Zr3Mn8Zn (Cm)

The starting structure is that of Zr3Mn8Al (P3m1), with Al replaced by Zn.

Method
VASP relaxed the atoms and the lattice in PBE, with PBE PAW potentials (Mn_pv, Zn, Zr_sv), a 520 eV cutoff, Gaussian smearing of 0.1 eV and 6×3×3 k-points along the computed cell's own vectors. The spins are collinear and spin–orbit coupling is left out, so no moment has an orbital part. An atom's moment is the part within a sphere round it, so the atoms' moments needn't add up to the cell's. In a test, such moments on V to Ni lay typically 0.2 to 0.4 μB from measured ordered moments. In a test, a search of spin orders like the one below ended with antiparallel spins for three in four known antiferromagnets, and with parallel ones for seven in eight ferromagnets.

Computing times, on virtual CPUs of a shared server
Method | k-points | Work | Runs | Total CPU time
PBE (VASP) | 6×3×3 | 1 cell of 24 atoms, relaxed | 10 | 36 h
A total includes any relaxation, mostly from another method's geometry, and further runs for band edges, spin states, other properties or references, whose cells and meshes can differ.

The relaxed crystal lies within 0.1 Å of the higher symmetry P3m1. In a test of crystals so near a higher symmetry, about one in twenty had stopped over 1 meV per atom short of its minimum. The PBE formation energy is against the pure elements, each relaxed by the same method, and has no fitted corrections. In a test on known compounds, such values lay typically 0.05 eV per atom from measured enthalpies, and over 0.18 in one case of ten. It doesn't show whether the crystal is stable against other compounds.

Structure
The crystal is monoclinic (Cm). Its 24-atom cell in extended XYZ format, in Å:
24
Lattice="-4.8573 0 0 0 0.0019 -8.1431 0 -8.4194 0.0019" pbc="T T T"
Mn 0 -5.614 -4.052
Mn 0 -5.624 -8.122
Mn -2.429 -8.381 -2.062
Mn -3.609 -6.326 -2.059
Mn -1.248 -6.326 -2.059
Mn 0 -7.073 -6.079
Mn -1.248 -4.887 -6.08
Mn -3.609 -4.887 -6.08
Mn -2.429 -1.405 -4.053
Mn -2.429 -1.414 -8.123
Mn 0 -4.171 -2.063
Mn -1.181 -2.116 -2.06
Mn -3.677 -2.116 -2.06
Mn -2.429 -2.864 -6.08
Mn -3.677 -0.677 -6.081
Mn -1.181 -0.677 -6.081
Zn 0 -8.415 -3.558
Zn -2.429 -4.205 -3.559
Zr -2.429 -7.009 -4.541
Zr -2.429 -7.013 -7.601
Zr 0 -8.418 -0.618
Zr 0 -2.799 -4.542
Zr 0 -2.804 -7.602
Zr -2.429 -4.209 -0.619

Spin moments in μB, in the same order of atoms:
PBE: −1.84 1.68 −1.06 0.55 0.55 0.44 0.22 0.22 1.84 −1.68 1.06 −0.55 −0.55 −0.44 −0.22 −0.22 0.00 0.00 0.00 −0.06 0.06 0.00 0.06 −0.06

Results
Property | Method and value
Net spin moment of the 24-atom cell | PBE gives 0.00 μB
Formation energy | PBE gives −0.128 eV/atom
Volume | PBE gives 13.88 Å³ per atom

In PBE the state given has antiparallel spins that cancel, and no gap or one of under 0.1 eV. Its spins started with sizes of 4 μB on some of the Mn. The cell was doubled to hold this order. The crystal was first relaxed from a start with parallel spins, and two other patterns of signs were then tried at that geometry. The lower lay 7 meV per atom of Mn below the first state, so it was relaxed in its turn and is the one given. The first had antiparallel spins that don't cancel, with a net moment of 2.60 μB for this cell. So small a difference leaves the true order open. The relaxation kept the symmetry of the atoms and their starting spins. Any distortions of under 0.02 Å were then averaged out. The crystal started in the space group P3m1 and ended in Cm. That change may belong to this one state at 0 K, and need not be seen in a sample.